Relaxed structures: Ti3Ta3Ru4Cu2

The amount of Sc in Ti3Ta3Ru4Cu2 was varied, by putting it in place of one Ti atom (14-fold site) in cells of 48 and 24 atoms. In each cell the atoms and the lattice relaxed.

Ti3Ta3Ru4Cu2 (P-3m1), relaxed in r2SCAN+D3(BJ):
{"group": "P-3m1", "cell": {"a": 4.355, "c": 10.748}, "sites": [["Cu", "2d", "1/3", "2/3", 0.9137], ["Ru", "2c", 0, 0, 0.2499], ["Ru", "2d", "1/3", "2/3", 0.418], ["Ta", "1a", 0, 0, 0], ["Ta", "2d", "1/3", "2/3", 0.6685], ["Ti", "1b", 0, 0, 0.5], ["Ti", "2d", "1/3", "2/3", 0.1596]]}

Sc substituting for Ti (14-fold site) in Ti3Ta3Ru4Cu2 (P-3m1), 8.33% Sc, relaxed in r2SCAN:
{"group": "P3m1", "cell": {"a": 8.769, "c": 10.812}, "sites": [["Cu", "1a", 0, 0, 0.9077], ["Cu", "1c", "2/3", "1/3", 0.0926], ["Cu", "3d", 0.0053, 0.5027, 0.9135], ["Cu", "3d", 0.1694, 0.3388, 0.0851], ["Ru", "1a", 0, 0, 0.4186], ["Ru", "1b", "1/3", "2/3", 0.2497], ["Ru", "1b", "1/3", "2/3", 0.7502], ["Ru", "1c", "2/3", "1/3", 0.5828], ["Ru", "3d", 0.0014, 0.5007, 0.4193], ["Ru", "3d", 0.167, 0.334, 0.5821], ["Ru", "3d", 0.3327, 0.1663, 0.7495], ["Ru", "3d", 0.3382, 0.1691, 0.2509], ["Sc", "1a", 0, 0, 0.1569], ["Ta", "1a", 0, 0, 0.6653], ["Ta", "1b", "1/3", "2/3", 0.9989], ["Ta", "1c", "2/3", "1/3", 0.3343], ["Ta", "3d", 0.1672, 0.3344, 0.3323], ["Ta", "3d", 0.3385, 0.1692, 0.9981], ["Ta", "3d", 0.5005, 0.0009, 0.6687], ["Ti", "1b", "1/3", "2/3", 0.5011], ["Ti", "1c", "2/3", "1/3", 0.8424], ["Ti", "3d", 0.1656, 0.3312, 0.8396], ["Ti", "3d", 0.3335, 0.1667, 0.5], ["Ti", "3d", 0.5001, 0.0002, 0.1607]]}

Sc substituting for Ti (14-fold site) in Ti3Ta3Ru4Cu2 (P-3m1), 8.33% Sc, relaxed in PBE:
{"group": "P3m1", "cell": {"a": 8.823, "c": 10.872}, "sites": [["Cu", "1a", 0, 0, 0.9105], ["Cu", "1c", "2/3", "1/3", 0.0913], ["Cu", "3d", 0.0053, 0.5026, 0.9154], ["Cu", "3d", 0.1689, 0.3377, 0.0827], ["Ru", "1a", 0, 0, 0.419], ["Ru", "1b", "1/3", "2/3", 0.2502], ["Ru", "1b", "1/3", "2/3", 0.7498], ["Ru", "1c", "2/3", "1/3", 0.5826], ["Ru", "3d", 0.0015, 0.5008, 0.4196], ["Ru", "3d", 0.167, 0.334, 0.5818], ["Ru", "3d", 0.3328, 0.1664, 0.7491], ["Ru", "3d", 0.3384, 0.1692, 0.2513], ["Sc", "1a", 0, 0, 0.1587], ["Ta", "1a", 0, 0, 0.6653], ["Ta", "1b", "1/3", "2/3", 0.9991], ["Ta", "1c", "2/3", "1/3", 0.3347], ["Ta", "3d", 0.1672, 0.3344, 0.3324], ["Ta", "3d", 0.3384, 0.1692, 0.998], ["Ta", "3d", 0.5005, 0.0009, 0.6685], ["Ti", "1b", "1/3", "2/3", 0.5012], ["Ti", "1c", "2/3", "1/3", 0.8412], ["Ti", "3d", 0.0002, 0.5001, 0.1622], ["Ti", "3d", 0.1656, 0.3312, 0.8378], ["Ti", "3d", 0.3334, 0.1667, 0.5001]]}

Sc substituting for Ti (14-fold site) in Ti3Ta3Ru4Cu2 (P-3m1), 8.33% Sc, relaxed in r2SCAN+D3(BJ):
{"group": "P3m1", "cell": {"a": 8.727, "c": 10.76}, "sites": [["Cu", "1a", 0, 0, 0.9078], ["Cu", "1c", "2/3", "1/3", 0.0927], ["Cu", "3d", 0.005, 0.5025, 0.9131], ["Cu", "3d", 0.1692, 0.3384, 0.0854], ["Ru", "1a", 0, 0, 0.4185], ["Ru", "1b", "1/3", "2/3", 0.2496], ["Ru", "1b", "1/3", "2/3", 0.7503], ["Ru", "1c", "2/3", "1/3", 0.5829], ["Ru", "3d", 0.0013, 0.5007, 0.4191], ["Ru", "3d", 0.167, 0.3339, 0.5823], ["Ru", "3d", 0.3327, 0.1664, 0.7497], ["Ru", "3d", 0.338, 0.169, 0.2507], ["Sc", "1a", 0, 0, 0.1566], ["Ta", "1a", 0, 0, 0.6656], ["Ta", "1b", "1/3", "2/3", 0.9989], ["Ta", "1c", "2/3", "1/3", 0.334], ["Ta", "3d", 0.1672, 0.3343, 0.3321], ["Ta", "3d", 0.3384, 0.1692, 0.9982], ["Ta", "3d", 0.5004, 0.0009, 0.6689], ["Ti", "1b", "1/3", "2/3", 0.5011], ["Ti", "1c", "2/3", "1/3", 0.8427], ["Ti", "3d", 0.1656, 0.3313, 0.8401], ["Ti", "3d", 0.3335, 0.1667, 0.5], ["Ti", "3d", 0.5, 0.0001, 0.1602]]}

Sc substituting for Ti (14-fold site) in Ti3Ta3Ru4Cu2 (P-3m1), 16.7% Sc, relaxed in r2SCAN:
24
Lattice="-2.1965 3.8045 0 -2.1965 -3.8045 0 0 0 21.6526" pbc="T T T"
Cu -2.197 1.268 0.969
Sc -2.197 -1.268 1.72
Ru 0 0 2.758
Ta -2.197 1.268 3.641
Ru -2.197 -1.268 4.594
Ti 0 0 5.448
Ru -2.197 1.268 6.35
Ta -2.197 -1.268 7.255
Ru 0 0 8.153
Ti -2.197 1.268 9.104
Cu -2.197 -1.268 9.904
Ta 0 0 10.842
Cu -2.197 1.268 11.746
Ti -2.197 -1.268 12.561
Ru 0 0 13.532
Ta -2.197 1.268 14.402
Ru -2.197 -1.268 15.337
Ti 0 0 16.219
Ru -2.197 1.268 17.09
Ta -2.197 -1.268 18.026
Ru 0 0 18.896
Ti -2.197 1.268 19.914
Cu -2.197 -1.268 20.638
Ta 0 0 21.56

Sc substituting for Ti (14-fold site) in Ti3Ta3Ru4Cu2 (P-3m1), 16.7% Sc, relaxed in PBE:
24
Lattice="-2.2101 3.8279 0 -2.2101 -3.8279 0 0 0 21.7744" pbc="T T T"
Cu -2.21 1.276 0.951
Sc -2.21 -1.276 1.747
Ru 0 0 2.775
Ta -2.21 1.276 3.665
Ru -2.21 -1.276 4.622
Ti 0 0 5.479
Ru -2.21 1.276 6.382
Ta -2.21 -1.276 7.293
Ru 0 0 8.194
Ti -2.21 1.276 9.138
Cu -2.21 -1.276 9.981
Ta 0 0 10.903
Cu -2.21 1.276 11.791
Ti -2.21 -1.276 12.648
Ru 0 0 13.612
Ta -2.21 1.276 14.485
Ru -2.21 -1.276 15.426
Ti 0 0 16.31
Ru -2.21 1.276 17.184
Ta -2.21 -1.276 18.126
Ru 0 0 19
Ti -2.21 1.276 20.007
Cu -2.21 -1.276 20.781
Ta 0 0 21.678

Sc substituting for Ti (14-fold site) in Ti3Ta3Ru4Cu2 (P-3m1), 16.7% Sc, relaxed in r2SCAN+D3(BJ):
24
Lattice="-2.186 3.7862 0 -2.186 -3.7862 0 0 0 21.5485" pbc="T T T"
Cu -2.186 1.262 0.964
Sc -2.186 -1.262 1.708
Ru 0 0 2.739
Ta -2.186 1.262 3.619
Ru -2.186 -1.262 4.568
Ti 0 0 5.421
Ru -2.186 1.262 6.32
Ta -2.186 -1.262 7.222
Ru 0 0 8.115
Ti -2.186 1.262 9.065
Cu -2.186 -1.262 9.854
Ta 0 0 10.79
Cu -2.186 1.262 11.694
Ti -2.186 -1.262 12.496
Ru 0 0 13.465
Ta -2.186 1.262 14.331
Ru -2.186 -1.262 15.261
Ti 0 0 16.142
Ru -2.186 1.262 17.01
Ta -2.186 -1.262 17.942
Ru 0 0 18.808
Ti -2.186 1.262 19.822
Cu -2.186 -1.262 20.54
Ta 0 0 21.46
